Relaxed structures: Pd6NiAu

In Pd6NiAu, the spins of the Ni atoms were started parallel, alternating in sign from one plane of Ni to the next, or absent. The atoms, the lattice and the sizes of the moments relaxed in each state.

Pd6NiAu (P4/mmm), spins ferromagnetic, relaxed in PBEsol (VASP):
{"group": "P4/mmm", "cell": {"a": 3.869, "c": 7.685}, "sites": [["Au", "1b", 0, 0, 0.5], ["Ni", "1a", 0, 0, 0], ["Pd", "1c", 0.5, 0.5, 0], ["Pd", "1d", 0.5, 0.5, 0.5], ["Pd", "4i", 0, 0.5, 0.2384]]}

Pd6NiAu (P4/mmm), spins alternating (001) planes, relaxed in r2SCAN (VASP):
{"group": "P4/mmm", "cell": {"a": 3.917, "c": 7.744}, "sites": [["Au", "1b", 0, 0, 0.5], ["Ni", "1a", 0, 0, 0], ["Pd", "1c", 0.5, 0.5, 0], ["Pd", "1d", 0.5, 0.5, 0.5], ["Pd", "4i", 0, 0.5, 0.237]]}

Pd6NiAu (P4/mmm), spins alternating (001) planes, relaxed in PBEsol (VASP):
{"group": "P4/mmm", "cell": {"a": 3.868, "c": 7.689}, "sites": [["Au", "1b", 0, 0, 0.5], ["Ni", "1a", 0, 0, 0], ["Pd", "1c", 0.5, 0.5, 0], ["Pd", "1d", 0.5, 0.5, 0.5], ["Pd", "4i", 0, 0.5, 0.2383]]}

Pd6NiAu (started in P4/mmm), spins alternating (100) planes, relaxed in r2SCAN (VASP):
{"group": "Pmmm", "cell": {"a": 3.906, "b": 3.918, "c": 7.763}, "sites": [["Au", "1c", 0, 0, 0.5], ["Ni", "1a", 0, 0, 0], ["Pd", "1f", 0.5, 0.5, 0], ["Pd", "1h", 0.5, 0.5, 0.5], ["Pd", "2r", 0, 0.5, 0.2372], ["Pd", "2s", 0.5, 0, 0.2374]]}

Pd6NiAu (started in P4/mmm), spins alternating (100) planes, relaxed in PBEsol (VASP):
{"group": "Pmmm", "cell": {"a": 3.863, "b": 3.865, "c": 7.706}, "sites": [["Au", "1c", 0, 0, 0.5], ["Ni", "1a", 0, 0, 0], ["Pd", "1f", 0.5, 0.5, 0], ["Pd", "1h", 0.5, 0.5, 0.5], ["Pd", "2r", 0, 0.5, 0.2384], ["Pd", "2s", 0.5, 0, 0.2384]]}

Pd6NiAu (P4/mmm), spins alternating (110) planes, relaxed in r2SCAN (VASP):
{"group": "P4/mmm", "cell": {"a": 3.908, "c": 7.774}, "sites": [["Au", "1b", 0, 0, 0.5], ["Ni", "1a", 0, 0, 0], ["Pd", "1c", 0.5, 0.5, 0], ["Pd", "1d", 0.5, 0.5, 0.5], ["Pd", "4i", 0, 0.5, 0.2375]]}

Pd6NiAu (P4/mmm), spins alternating (110) planes, relaxed in PBEsol (VASP):
{"group": "P4/mmm", "cell": {"a": 3.865, "c": 7.7}, "sites": [["Au", "1b", 0, 0, 0.5], ["Ni", "1a", 0, 0, 0], ["Pd", "1c", 0.5, 0.5, 0], ["Pd", "1d", 0.5, 0.5, 0.5], ["Pd", "4i", 0, 0.5, 0.2384]]}

Pd6NiAu (P4/mmm), no spin, relaxed in r2SCAN (VASP):
{"group": "P4/mmm", "cell": {"a": 3.907, "c": 7.739}, "sites": [["Au", "1b", 0, 0, 0.5], ["Ni", "1a", 0, 0, 0], ["Pd", "1c", 0.5, 0.5, 0], ["Pd", "1d", 0.5, 0.5, 0.5], ["Pd", "4i", 0, 0.5, 0.2374]]}

Pd6NiAu (P4/mmm), no spin, relaxed in PBEsol (VASP):
{"group": "P4/mmm", "cell": {"a": 3.864, "c": 7.69}, "sites": [["Au", "1b", 0, 0, 0.5], ["Ni", "1a", 0, 0, 0], ["Pd", "1c", 0.5, 0.5, 0], ["Pd", "1d", 0.5, 0.5, 0.5], ["Pd", "4i", 0, 0.5, 0.2384]]}
